Orthorhombic Sr2ZrSnO6 from first principles

This crystal was modelled from SrHfO3 (Imma) by replacing 50% of the Hf by Zr in an ordered pattern, then rearranging the Zr and Hf atoms into a pattern of space group Pmna, then replacing Hf by Sn.

Method
Structure relaxed by PBE in the program Quantum ESPRESSO. Also run on that structure: the hybrid HSE06@PBE (GPAW) and revTPSS (VASP). Relaxed separately: the machine-learned potential SevenNet-l3i5.

Computing times, on virtual CPUs of a shared server
Method | k-points | One run
PBE (Quantum ESPRESSO) | 5×5×4 | 3.6 min on 16 CPUs
revTPSS (VASP) | 5×5×4 | not given
HSE06@PBE (GPAW) | 3×3×2 | not given
SevenNet-l3i5 | n/a | 1.3 s on 1 CPU
One run is the wall time to compute the 20-atom cell from scratch, at fixed geometry with those k-points, plus any analysis of its bands, orbitals and charges, which differs between methods.

Structure
data_Sr2ZrSnO6
_symmetry_space_group_name_H-M 'Pmna'
_symmetry_Int_Tables_number 53
_cell_length_a 5.835
_cell_length_b 8.17
_cell_length_c 5.851
_cell_angle_alpha 90
_cell_angle_beta 90
_cell_angle_gamma 90
loop_
_atom_site_label
_atom_site_fract_x
_atom_site_fract_y
_atom_site_fract_z
O1 0.25 0.0478 0.25
O2 0.25 0.4572 0.25
O3 0 0.2473 0.5795
Sr1 0 0.2474 0.0112
Zr1 0 0.5 0.5
Sn1 0 0 0.5

Sr has 5 O at 2.53 to 2.65 Å; Zr has 6 O at 2.10 to 2.12 Å; Sn has 6 O at 2.07 to 2.10 Å.

Stability
At 0 K, SevenNet-l3i5 finds it unstable, with imaginary vibration at the zone centre (down to 73i cm⁻¹).

Properties
Property | PBE | HSE06@PBE | SevenNet-l3i5 | revTPSS
Band gap (eV) | 2.48 | 4.11 | n/a | 2.72
Formation energy (eV/atom) | −2.717 | n/a | −2.734 | n/a
Volume per atom (Å³) | 13.95 | n/a | 14.10 | n/a

In PBE the gap is direct; the valence edge is mainly O p; the conduction edge is mainly Sn s, O p and O s.